Relaxed structures: SnSb4Se7

In SnSb4Se7, one Sn atom in 4 was replaced by Li, Ge or Bi. All runs used one cell of 48 atoms, in which the atoms and the lattice relaxed.

Li substituting for Sn in SnSb4Se7 (P-3m1), 1 in 4, relaxed in r2SCAN+rVV10 (our DFT code):
{"group": "P-3m1", "cell": {"a": 8.08, "c": 22.536}, "sites": [["Li", "1a", 0, 0, 0], ["Sb", "2d", "1/3", "2/3", 0.1581], ["Sb", "2d", "1/3", "2/3", 0.4174], ["Sb", "6i", 0.1648, 0.3297, 0.8412], ["Sb", "6i", 0.1667, 0.3333, 0.5831], ["Se", "1b", 0, 0, 0.5], ["Se", "2c", 0, 0, 0.228], ["Se", "2d", "1/3", "2/3", 0.6517], ["Se", "2d", "1/3", "2/3", 0.9225], ["Se", "3f", 0, 0.5, 0.5], ["Se", "6i", 0.0032, 0.5016, 0.2263], ["Se", "6i", 0.1613, 0.3227, 0.0748], ["Se", "6i", 0.1669, 0.3339, 0.3486], ["Sn", "3e", 0, 0.5, 0]]}

Li substituting for Sn in SnSb4Se7 (P-3m1), 1 in 4, relaxed in rVV10 (our DFT code):
{"group": "P-3m1", "cell": {"a": 8.274, "c": 22.429}, "sites": [["Li", "1a", 0, 0, 0], ["Sb", "2d", "1/3", "2/3", 0.1612], ["Sb", "2d", "1/3", "2/3", 0.4155], ["Sb", "6i", 0.1649, 0.3298, 0.8373], ["Sb", "6i", 0.1667, 0.3333, 0.5851], ["Se", "1b", 0, 0, 0.5], ["Se", "2c", 0, 0, 0.2334], ["Se", "2d", "1/3", "2/3", 0.655], ["Se", "2d", "1/3", "2/3", 0.9203], ["Se", "3f", 0, 0.5, 0.5], ["Se", "6i", 0.0034, 0.5017, 0.2314], ["Se", "6i", 0.1607, 0.3215, 0.0766], ["Se", "6i", 0.1671, 0.3341, 0.3453], ["Sn", "3e", 0, 0.5, 0]]}

Li substituting for Sn in SnSb4Se7 (P-3m1), 1 in 4, relaxed in BEEF-vdW (VASP):
{"group": "P-3m1", "cell": {"a": 8.236, "c": 23.485}, "sites": [["Li", "1a", 0, 0, 0], ["Sb", "2d", "1/3", "2/3", 0.1539], ["Sb", "2d", "1/3", "2/3", 0.4193], ["Sb", "6i", 0.1648, 0.3297, 0.8447], ["Sb", "6i", 0.1666, 0.3333, 0.581], ["Se", "1b", 0, 0, 0.5], ["Se", "2c", 0, 0, 0.222], ["Se", "2d", "1/3", "2/3", 0.647], ["Se", "2d", "1/3", "2/3", 0.9239], ["Se", "3f", 0, 0.5, 0.5], ["Se", "6i", 0.0039, 0.502, 0.2201], ["Se", "6i", 0.1603, 0.3207, 0.073], ["Se", "6i", 0.1669, 0.3337, 0.353], ["Sn", "3e", 0, 0.5, 0]]}

Ge substituting for Sn in SnSb4Se7 (P-3m1), 1 in 4, relaxed in r2SCAN+rVV10 (our DFT code):
{"group": "P3m1", "cell": {"a": 8.104, "c": 22.735}, "sites": [["Ge", "1c", "2/3", "1/3", 0.9861], ["Sb", "1a", 0, 0, 0.1558], ["Sb", "1a", 0, 0, 0.4175], ["Sb", "1b", "1/3", "2/3", 0.5812], ["Sb", "1b", "1/3", "2/3", 0.8341], ["Sb", "3d", 0.0006, 0.5003, 0.4184], ["Sb", "3d", 0.0009, 0.5004, 0.163], ["Sb", "3d", 0.334, 0.167, 0.5823], ["Sb", "3d", 0.3365, 0.1683, 0.8409], ["Se", "1a", 0, 0, 0.6501], ["Se", "1a", 0, 0, 0.9223], ["Se", "1b", "1/3", "2/3", 0.0796], ["Se", "1b", "1/3", "2/3", 0.3508], ["Se", "1c", "2/3", "1/3", 0.2295], ["Se", "1c", "2/3", "1/3", 0.5004], ["Se", "1c", "2/3", "1/3", 0.7731], ["Se", "3d", 0.1665, 0.333, 0.2276], ["Se", "3d", 0.167, 0.334, 0.5001], ["Se", "3d", 0.1689, 0.3379, 0.7723], ["Se", "3d", 0.3327, 0.1663, 0.3506], ["Se", "3d", 0.3355, 0.1677, 0.0773], ["Se", "3d", 0.5004, 0.0007, 0.6495], ["Se", "3d", 0.5071, 0.0143, 0.9233], ["Sn", "3d", 0.1648, 0.3296, 0.0038]]}

Ge substituting for Sn in SnSb4Se7 (P-3m1), 1 in 4, relaxed in rVV10 (our DFT code) (doubtful: a reported test of magnetic order or of stability may not show what is said of it):
{"group": "P3m1", "cell": {"a": 8.298, "c": 22.532}, "sites": [["Ge", "1c", "2/3", "1/3", 0.9934], ["Sb", "1a", 0, 0, 0.1628], ["Sb", "1a", 0, 0, 0.4158], ["Sb", "1b", "1/3", "2/3", 0.584], ["Sb", "1b", "1/3", "2/3", 0.8327], ["Sb", "3d", 0.0002, 0.5001, 0.4159], ["Sb", "3d", 0.3336, 0.1668, 0.5845], ["Sb", "3d", 0.3363, 0.1681, 0.8369], ["Sb", "3d", 0.5007, 0.0015, 0.165], ["Se", "1a", 0, 0, 0.654], ["Se", "1a", 0, 0, 0.9198], ["Se", "1b", "1/3", "2/3", 0.0807], ["Se", "1b", "1/3", "2/3", 0.3465], ["Se", "1c", "2/3", "1/3", 0.234], ["Se", "1c", "2/3", "1/3", 0.5003], ["Se", "1c", "2/3", "1/3", 0.7672], ["Se", "3d", 0.1655, 0.331, 0.2328], ["Se", "3d", 0.1667, 0.3334, 0.5002], ["Se", "3d", 0.1686, 0.3373, 0.7673], ["Se", "3d", 0.3332, 0.1666, 0.3467], ["Se", "3d", 0.3404, 0.1702, 0.0787], ["Se", "3d", 0.5001, 0.0003, 0.6535], ["Se", "3d", 0.5061, 0.0122, 0.9221], ["Sn", "3d", 0.1657, 0.3314, 0.0019]]}

Ge substituting for Sn in SnSb4Se7 (P-3m1), 1 in 4, relaxed in BEEF-vdW (VASP):
{"group": "P3m1", "cell": {"a": 8.266, "c": 24.127}, "sites": [["Ge", "1c", "2/3", "1/3", 0.9803], ["Sb", "1a", 0, 0, 0.1471], ["Sb", "1a", 0, 0, 0.416], ["Sb", "1b", "1/3", "2/3", 0.5729], ["Sb", "1b", "1/3", "2/3", 0.8369], ["Sb", "3d", 0.0036, 0.5018, 0.423], ["Sb", "3d", 0.0048, 0.5024, 0.1603], ["Sb", "3d", 0.3368, 0.1684, 0.8459], ["Sb", "3d", 0.338, 0.169, 0.5811], ["Se", "1a", 0, 0, 0.6444], ["Se", "1a", 0, 0, 0.9245], ["Se", "1b", "1/3", "2/3", 0.0784], ["Se", "1b", "1/3", "2/3", 0.3584], ["Se", "1c", "2/3", "1/3", 0.2224], ["Se", "1c", "2/3", "1/3", 0.5012], ["Se", "1c", "2/3", "1/3", 0.7819], ["Se", "3d", 0.1683, 0.3366, 0.2198], ["Se", "3d", 0.1692, 0.3383, 0.78], ["Se", "3d", 0.1701, 0.3401, 0.4997], ["Se", "3d", 0.3287, 0.1644, 0.076], ["Se", "3d", 0.3297, 0.1648, 0.3566], ["Se", "3d", 0.5023, 0.0045, 0.6429], ["Se", "3d", 0.5083, 0.0166, 0.9239], ["Sn", "3d", 0.164, 0.328, 0.0052]]}

Bi substituting for Sn in SnSb4Se7 (P-3m1), 1 in 4, relaxed in r2SCAN+rVV10 (our DFT code):
{"group": "P-3m1", "cell": {"a": 8.15, "c": 22.726}, "sites": [["Bi", "1a", 0, 0, 0], ["Sb", "2d", "1/3", "2/3", 0.1673], ["Sb", "2d", "1/3", "2/3", 0.4186], ["Sb", "6i", 0.1663, 0.3326, 0.8384], ["Sb", "6i", 0.1666, 0.3332, 0.5813], ["Se", "1b", 0, 0, 0.5], ["Se", "2c", 0, 0, 0.2276], ["Se", "2d", "1/3", "2/3", 0.6482], ["Se", "2d", "1/3", "2/3", 0.9214], ["Se", "3f", 0, 0.5, 0.5], ["Se", "6i", 0.0004, 0.5002, 0.7713], ["Se", "6i", 0.1666, 0.3333, 0.3517], ["Se", "6i", 0.1667, 0.3335, 0.0783], ["Sn", "3e", 0, 0.5, 0]]}

Bi substituting for Sn in SnSb4Se7 (P-3m1), 1 in 4, relaxed in rVV10 (our DFT code):
{"group": "P-3m1", "cell": {"a": 8.344, "c": 22.589}, "sites": [["Bi", "1a", 0, 0, 0], ["Sb", "2d", "1/3", "2/3", 0.1707], ["Sb", "2d", "1/3", "2/3", 0.4166], ["Sb", "6i", 0.1663, 0.3327, 0.8344], ["Sb", "6i", 0.1666, 0.3332, 0.5835], ["Se", "1b", 0, 0, 0.5], ["Se", "2c", 0, 0, 0.2331], ["Se", "2d", "1/3", "2/3", 0.6518], ["Se", "2d", "1/3", "2/3", 0.9194], ["Se", "3f", 0, 0.5, 0.5], ["Se", "6i", 0.0001, 0.5, 0.2341], ["Se", "6i", 0.1662, 0.3323, 0.08], ["Se", "6i", 0.1666, 0.3332, 0.3482], ["Sn", "3e", 0, 0.5, 0]]}

Bi substituting for Sn in SnSb4Se7 (P-3m1), 1 in 4, relaxed in BEEF-vdW (VASP):
{"group": "P-3m1", "cell": {"a": 8.304, "c": 23.902}, "sites": [["Bi", "1a", 0, 0, 0], ["Sb", "2d", "1/3", "2/3", 0.1626], ["Sb", "2d", "1/3", "2/3", 0.4212], ["Sb", "6i", 0.1661, 0.3323, 0.8432], ["Sb", "6i", 0.1666, 0.3333, 0.5788], ["Se", "1b", 0, 0, 0.5], ["Se", "2c", 0, 0, 0.22], ["Se", "2d", "1/3", "2/3", 0.6428], ["Se", "2d", "1/3", "2/3", 0.9232], ["Se", "3f", 0, 0.5, 0.5], ["Se", "6i", 0.0002, 0.5001, 0.7789], ["Se", "6i", 0.1658, 0.3316, 0.076], ["Se", "6i", 0.1667, 0.3334, 0.3571], ["Sn", "3e", 0, 0.5, 0]]}
